Relaxed structures: Sn3Ge8Si

Shear strain was applied to Sn3Ge8Si between [11-20] and [0001]. The strain is the decrease of the right angle between them, in hundredths of a radian. Only the atoms relaxed in the strained cells.

Sn3Ge8Si (P3m1), relaxed in LDA (VASP):
{"group": "P3m1", "cell": {"a": 4.123, "c": 20.425}, "sites": [["Ge", "1a", 0, 0, 0.1384], ["Ge", "1a", 0, 0, 0.3532], ["Ge", "1a", 0, 0, 0.4734], ["Ge", "1a", 0, 0, 0.6883], ["Ge", "1a", 0, 0, 0.8085], ["Ge", "1c", "2/3", "1/3", 0.3158], ["Ge", "1c", "2/3", "1/3", 0.6509], ["Ge", "1c", "2/3", "1/3", 0.986], ["Si", "1a", 0, 0, 0.0208], ["Sn", "1c", "2/3", "1/3", 0.1867], ["Sn", "1c", "2/3", "1/3", 0.5215], ["Sn", "1c", "2/3", "1/3", 0.8566]]}

Sn3Ge8Si (P3m1), relaxed in optB88-vdW (CP2K):
{"group": "P3m1", "cell": {"a": 4.221, "c": 20.948}, "sites": [["Ge", "1a", 0, 0, 0.1381], ["Ge", "1a", 0, 0, 0.3534], ["Ge", "1a", 0, 0, 0.4735], ["Ge", "1a", 0, 0, 0.6888], ["Ge", "1a", 0, 0, 0.8089], ["Ge", "1c", "2/3", "1/3", 0.3153], ["Ge", "1c", "2/3", "1/3", 0.6507], ["Ge", "1c", "2/3", "1/3", 0.9861], ["Si", "1a", 0, 0, 0.0213], ["Sn", "1c", "2/3", "1/3", 0.1861], ["Sn", "1c", "2/3", "1/3", 0.5212], ["Sn", "1c", "2/3", "1/3", 0.8566]]}

Sn3Ge8Si (P3m1), +2.25% shear strain between [11-20] and [0001], relaxed in r2SCAN (our DFT code):
12
Lattice="2.0728 0.0234 3.5903 2.0728 0.0234 -3.5903 0.231 20.5707 0" pbc="T T T"
Si 0.007 0.442 0
Ge 0.036 2.851 0
Ge 4.226 7.32 0
Ge 0.112 9.74 0
Ge 4.303 14.206 0
Ge 0.19 16.627 0
Sn 2.105 3.864 1.197
Ge 2.154 6.521 1.197
Sn 2.181 10.749 1.197
Ge 2.231 13.409 1.196
Sn 2.259 17.634 1.197
Ge 2.309 20.296 1.197

Sn3Ge8Si (P3m1), +2.25% shear strain between [11-20] and [0001], relaxed in PBEsol (our DFT code):
12
Lattice="2.0703 0.0233 3.5859 2.0703 0.0233 -3.5859 0.2307 20.507 0" pbc="T T T"
Si 0.008 0.427 0.001
Ge 0.038 2.835 0.001
Ge 4.219 7.289 0
Ge 0.112 9.707 -0.001
Ge 4.295 14.162 -0.002
Ge 0.191 16.58 -0.001
Sn 2.103 3.849 1.197
Ge 2.15 6.499 1.196
Sn 2.178 10.718 1.195
Ge 2.227 13.372 1.194
Sn 2.257 17.591 1.195
Ge 2.31 20.245 1.197

Sn3Ge8Si (P3m1), +4.5% shear strain between [11-20] and [0001], relaxed in r2SCAN (our DFT code):
12
Lattice="2.0728 0.0467 3.5903 2.0728 0.0467 -3.5903 0.462 20.5707 0" pbc="T T T"
Si 0.013 0.441 0
Ge 0.073 2.85 0
Ge 4.306 7.367 0
Ge 0.225 9.74 -0.001
Ge 4.461 14.254 -0.001
Ge 0.381 16.627 -0.002
Sn 2.137 3.888 1.198
Ge 2.234 6.544 1.198
Sn 2.29 10.772 1.197
Ge 2.388 13.432 1.197
Sn 2.446 17.658 1.196
Ge 2.546 20.319 1.198

Sn3Ge8Si (P3m1), +4.5% shear strain between [11-20] and [0001], relaxed in PBEsol (our DFT code):
12
Lattice="2.0703 0.0466 3.5859 2.0703 0.0466 -3.5859 0.4614 20.507 0" pbc="T T T"
Si 0.012 0.426 0
Ge 0.072 2.833 -0.001
Ge 4.297 7.335 -0.001
Ge 0.228 9.707 -0.001
Ge 4.454 14.209 -0.001
Ge 0.384 16.58 -0.002
Sn 2.131 3.873 1.197
Ge 2.23 6.522 1.196
Sn 2.288 10.742 1.196
Ge 2.387 13.395 1.196
Sn 2.444 17.616 1.196
Ge 2.545 20.269 1.197

Sn3Ge8Si (P3m1), +6.75% shear strain between [11-20] and [0001], relaxed in r2SCAN (our DFT code):
12
Lattice="2.0728 0.0701 3.5903 2.0728 0.0701 -3.5903 0.6929 20.5707 0" pbc="T T T"
Si 0.02 0.441 0.001
Ge 0.109 2.849 0
Ge 4.386 7.413 0
Ge 0.337 9.74 -0.002
Ge 4.619 14.301 -0.001
Ge 0.571 16.627 -0.003
Sn 2.17 3.912 1.199
Ge 2.314 6.567 1.199
Sn 2.398 10.795 1.196
Ge 2.547 13.455 1.198
Sn 2.632 17.682 1.195
Ge 2.783 20.342 1.199

Sn3Ge8Si (P3m1), +6.75% shear strain between [11-20] and [0001], relaxed in PBEsol (our DFT code):
12
Lattice="2.0703 0.0699 3.5859 2.0703 0.0699 -3.5859 0.6921 20.507 0" pbc="T T T"
Ge 0.107 2.831 -0.002
Ge 4.372 7.381 -0.004
Ge 0.343 9.704 -0.002
Ge 4.61 14.254 -0.002
Ge 0.579 16.577 -0.002
Sn 2.161 3.899 1.197
Ge 2.311 6.546 1.198
Sn 2.397 10.768 1.197
Ge 2.548 13.418 1.199
Sn 2.635 17.643 1.197
Ge 2.781 20.294 1.199
Si 2.084 0.496 3.584

Sn3Ge8Si (P3m1), +6.75% shear strain between [11-20] and [0001], relaxed in LDA (VASP):
12
Lattice="2.0615 0.0696 3.5706 2.0615 0.0696 -3.5706 0.6892 20.4254 0" pbc="T T T"
Si 4.135 0.563 -0.002
Ge 0.105 2.821 -0.002
Ge 4.354 7.353 -0.003
Ge 0.342 9.667 -0.002
Ge 4.591 14.197 -0.002
Ge 0.576 16.512 -0.002
Sn 2.151 3.885 1.192
Ge 2.302 6.519 1.193
Sn 2.388 10.727 1.192
Ge 2.538 13.363 1.193
Sn 2.622 17.572 1.191
Ge 2.768 20.21 1.193

Sn3Ge8Si (P3m1), +6.75% shear strain between [11-20] and [0001], relaxed in optB88-vdW (CP2K):
12
Lattice="2.1103 0.0714 3.6552 2.1103 0.0714 -3.6552 0.7055 20.9483 0" pbc="T T T"
Si 0.018 0.447 -0.001
Ge 0.1 2.892 -0.002
Ge 4.459 7.545 -0.003
Ge 0.347 9.918 -0.002
Ge 4.704 14.572 -0.003
Ge 0.592 16.946 -0.003
Sn 2.199 3.969 1.221
Ge 2.35 6.675 1.221
Sn 2.446 10.99 1.221
Ge 2.595 13.701 1.221
Sn 2.692 18.018 1.22
Ge 2.833 20.73 1.221
